Relaxed structures: Cs2Tl2NiPdSe4

In Cs2Tl2NiPdSe4, every Tl atom was replaced by Li, Na, Rb or Ag. Each began in the structure of Cs2Tl2NiPdSe4, and the atoms and the lattice relaxed within its symmetry.

Cs2Tl2NiPdSe4 (Pmm2), relaxed in r2SCAN:
{"group": "Pmm2", "cell": {"a": 3.688, "b": 8.179, "c": 10.007}, "sites": [["Cs", "1a", 0, 0, 0.0031], ["Cs", "1d", 0.5, 0.5, 0.5123], ["Ni", "1c", 0.5, 0, 0.675], ["Pd", "1b", 0, 0.5, 0.1841], ["Se", "2g", 0, 0.1862, 0.6782], ["Se", "2h", 0.5, 0.2967, 0.1862], ["Tl", "1a", 0, 0, 0.408], ["Tl", "1d", 0.5, 0.5, 0.9209]]}

Cs2Tl2NiPdSe4 (Pmm2), relaxed in PBEsol:
{"group": "Pmm2", "cell": {"a": 3.657, "b": 7.87, "c": 9.864}, "sites": [["Cs", "1a", 0, 0, 0.0008], ["Cs", "1d", 0.5, 0.5, 0.5111], ["Ni", "1c", 0.5, 0, 0.676], ["Pd", "1b", 0, 0.5, 0.1859], ["Se", "2g", 0, 0.1894, 0.6793], ["Se", "2h", 0.5, 0.291, 0.1893], ["Tl", "1a", 0, 0, 0.403], ["Tl", "1d", 0.5, 0.5, 0.9181]]}

Cs2Tl2NiPdSe4 (Pmm2), relaxed in r2SCAN+rVV10:
{"group": "Pmm2", "cell": {"a": 3.664, "b": 7.975, "c": 9.902}, "sites": [["Cs", "1a", 0, 0, 0.0016], ["Cs", "1d", 0.5, 0.5, 0.5099], ["Ni", "1c", 0.5, 0, 0.678], ["Pd", "1b", 0, 0.5, 0.1856], ["Se", "2g", 0, 0.1908, 0.6807], ["Se", "2h", 0.5, 0.2914, 0.1884], ["Tl", "1a", 0, 0, 0.4037], ["Tl", "1d", 0.5, 0.5, 0.9152]]}

Cs2Tl2NiPdSe4 (Pmm2), relaxed in HSE06:
{"group": "Pmm2", "cell": {"a": 3.703, "b": 8.229, "c": 10.042}, "sites": [["Cs", "1a", 0, 0, 0.0041], ["Cs", "1d", 0.5, 0.5, 0.5135], ["Ni", "1c", 0.5, 0, 0.6769], ["Pd", "1b", 0, 0.5, 0.1837], ["Se", "2g", 0, 0.1857, 0.6774], ["Se", "2h", 0.5, 0.3003, 0.1835], ["Tl", "1a", 0, 0, 0.4117], ["Tl", "1d", 0.5, 0.5, 0.9206]]}

Cs2Li2NiPdSe4 (Pmm2), unstable to distortion according to a learned potential, relaxed in PBEsol:
{"group": "Pmm2", "cell": {"a": 3.664, "b": 7.933, "c": 9.724}, "sites": [["Cs", "1a", 0, 0, 0.988], ["Cs", "1d", 0.5, 0.5, 0.5025], ["Li", "1a", 0, 0, 0.4522], ["Li", "1d", 0.5, 0.5, 0.977], ["Ni", "1c", 0.5, 0, 0.6604], ["Pd", "1b", 0, 0.5, 0.1768], ["Se", "2g", 0, 0.1878, 0.6617], ["Se", "2h", 0.5, 0.2926, 0.176]]}

Cs2Li2NiPdSe4 (Pmm2), unstable to distortion according to a learned potential, relaxed in r2SCAN+rVV10:
{"group": "Pmm2", "cell": {"a": 3.674, "b": 8.077, "c": 9.693}, "sites": [["Cs", "1a", 0, 0, 0.9901], ["Cs", "1d", 0.5, 0.5, 0.5035], ["Li", "1a", 0, 0, 0.4523], ["Li", "1d", 0.5, 0.5, 0.9754], ["Ni", "1c", 0.5, 0, 0.6613], ["Pd", "1b", 0, 0.5, 0.177], ["Se", "2g", 0, 0.1879, 0.6614], ["Se", "2h", 0.5, 0.294, 0.1749]]}

Cs2Li2NiPdSe4 (Pmm2), unstable to distortion according to a learned potential, relaxed in HSE06:
{"group": "Pmm2", "cell": {"a": 3.697, "b": 8.199, "c": 9.961}, "sites": [["Cs", "1a", 0, 0, 0.9887], ["Cs", "1d", 0.5, 0.5, 0.5005], ["Li", "1a", 0, 0, 0.4656], ["Li", "1d", 0.5, 0.5, 0.9813], ["Ni", "1c", 0.5, 0, 0.6617], ["Pd", "1b", 0, 0.5, 0.1722], ["Se", "2g", 0, 0.1868, 0.6609], ["Se", "2h", 0.5, 0.2989, 0.1702]]}

Cs2Na2NiPdSe4 (Pmm2), unstable to distortion according to a learned potential, relaxed in PBEsol:
{"group": "Pmm2", "cell": {"a": 3.67, "b": 7.656, "c": 9.771}, "sites": [["Cs", "1a", 0, 0, 0.9967], ["Cs", "1d", 0.5, 0.5, 0.506], ["Na", "1a", 0, 0, 0.4074], ["Na", "1d", 0.5, 0.5, 0.921], ["Ni", "1c", 0.5, 0, 0.6796], ["Pd", "1b", 0, 0.5, 0.1872], ["Se", "2g", 0, 0.1944, 0.6793], ["Se", "2h", 0.5, 0.2862, 0.1879]]}

Cs2Na2NiPdSe4 (Pmm2), unstable to distortion according to a learned potential, relaxed in r2SCAN+rVV10:
{"group": "Pmm2", "cell": {"a": 3.677, "b": 7.773, "c": 9.76}, "sites": [["Cs", "1a", 0, 0, 0.9971], ["Cs", "1d", 0.5, 0.5, 0.506], ["Na", "1a", 0, 0, 0.4079], ["Na", "1d", 0.5, 0.5, 0.9213], ["Ni", "1c", 0.5, 0, 0.6793], ["Pd", "1b", 0, 0.5, 0.1869], ["Se", "2g", 0, 0.1955, 0.6792], ["Se", "2h", 0.5, 0.2865, 0.1876]]}

Cs2Na2NiPdSe4 (Pmm2), unstable to distortion according to a learned potential, relaxed in HSE06:
{"group": "Pmm2", "cell": {"a": 3.7, "b": 7.892, "c": 9.868}, "sites": [["Cs", "1a", 0, 0, 0.9981], ["Cs", "1d", 0.5, 0.5, 0.5063], ["Na", "1a", 0, 0, 0.415], ["Na", "1d", 0.5, 0.5, 0.9235], ["Ni", "1c", 0.5, 0, 0.6788], ["Pd", "1b", 0, 0.5, 0.1836], ["Se", "2g", 0, 0.1937, 0.6789], ["Se", "2h", 0.5, 0.2918, 0.1845]]}

Cs2Rb2NiPdSe4 (Pmm2), relaxed in PBEsol:
{"group": "Pmm2", "cell": {"a": 3.713, "b": 7.618, "c": 10.34}, "sites": [["Cs", "1a", 0, 0, 0.9995], ["Cs", "1d", 0.5, 0.5, 0.5028], ["Ni", "1c", 0.5, 0, 0.6922], ["Pd", "1b", 0, 0.5, 0.1934], ["Rb", "1a", 0, 0, 0.3881], ["Rb", "1d", 0.5, 0.5, 0.8879], ["Se", "2g", 0, 0.1954, 0.6912], ["Se", "2h", 0.5, 0.2878, 0.1929]]}

Cs2Rb2NiPdSe4 (Pmm2), relaxed in r2SCAN+rVV10:
{"group": "Pmm2", "cell": {"a": 3.712, "b": 7.721, "c": 10.36}, "sites": [["Cs", "1a", 0, 0, 0.9995], ["Cs", "1d", 0.5, 0.5, 0.5024], ["Ni", "1c", 0.5, 0, 0.6921], ["Pd", "1b", 0, 0.5, 0.1932], ["Rb", "1a", 0, 0, 0.3879], ["Rb", "1d", 0.5, 0.5, 0.8874], ["Se", "2g", 0, 0.1975, 0.6916], ["Se", "2h", 0.5, 0.2871, 0.1932]]}

Cs2Rb2NiPdSe4 (Pmm2), relaxed in HSE06:
{"group": "Pmm2", "cell": {"a": 3.734, "b": 7.837, "c": 10.491}, "sites": [["Cs", "1a", 0, 0, 0.0007], ["Cs", "1d", 0.5, 0.5, 0.5038], ["Ni", "1c", 0.5, 0, 0.6922], ["Pd", "1b", 0, 0.5, 0.1927], ["Rb", "1a", 0, 0, 0.3874], ["Rb", "1d", 0.5, 0.5, 0.8857], ["Se", "2g", 0, 0.1958, 0.692], ["Se", "2h", 0.5, 0.2917, 0.1929]]}

Cs2Ag2NiPdSe4 (Pmm2), unstable to distortion according to a learned potential, relaxed in PBEsol:
{"group": "Pmm2", "cell": {"a": 3.613, "b": 7.827, "c": 9.582}, "sites": [["Ag", "1a", 0, 0, 0.4266], ["Ag", "1d", 0.5, 0.5, 0.9594], ["Cs", "1a", 0, 0, 0.9901], ["Cs", "1d", 0.5, 0.5, 0.5087], ["Ni", "1c", 0.5, 0, 0.6567], ["Pd", "1b", 0, 0.5, 0.1866], ["Se", "2g", 0, 0.1903, 0.6639], ["Se", "2h", 0.5, 0.2857, 0.1881]]}

Cs2Ag2NiPdSe4 (Pmm2), unstable to distortion according to a learned potential, relaxed in r2SCAN+rVV10:
{"group": "Pmm2", "cell": {"a": 3.619, "b": 7.916, "c": 9.557}, "sites": [["Ag", "1a", 0, 0, 0.4246], ["Ag", "1d", 0.5, 0.5, 0.9515], ["Cs", "1a", 0, 0, 0.9931], ["Cs", "1d", 0.5, 0.5, 0.5093], ["Ni", "1c", 0.5, 0, 0.6601], ["Pd", "1b", 0, 0.5, 0.1843], ["Se", "2g", 0, 0.1916, 0.6672], ["Se", "2h", 0.5, 0.2863, 0.1874]]}

Cs2Ag2NiPdSe4 (Pmm2), unstable to distortion according to a learned potential, relaxed in HSE06:
{"group": "Pmm2", "cell": {"a": 3.67, "b": 8.087, "c": 9.952}, "sites": [["Ag", "1a", 0, 0, 0.4442], ["Ag", "1d", 0.5, 0.5, 0.9557], ["Cs", "1a", 0, 0, 0.9916], ["Cs", "1d", 0.5, 0.5, 0.5033], ["Ni", "1c", 0.5, 0, 0.6657], ["Pd", "1b", 0, 0.5, 0.1788], ["Se", "2g", 0, 0.19, 0.6687], ["Se", "2h", 0.5, 0.2949, 0.1778]]}
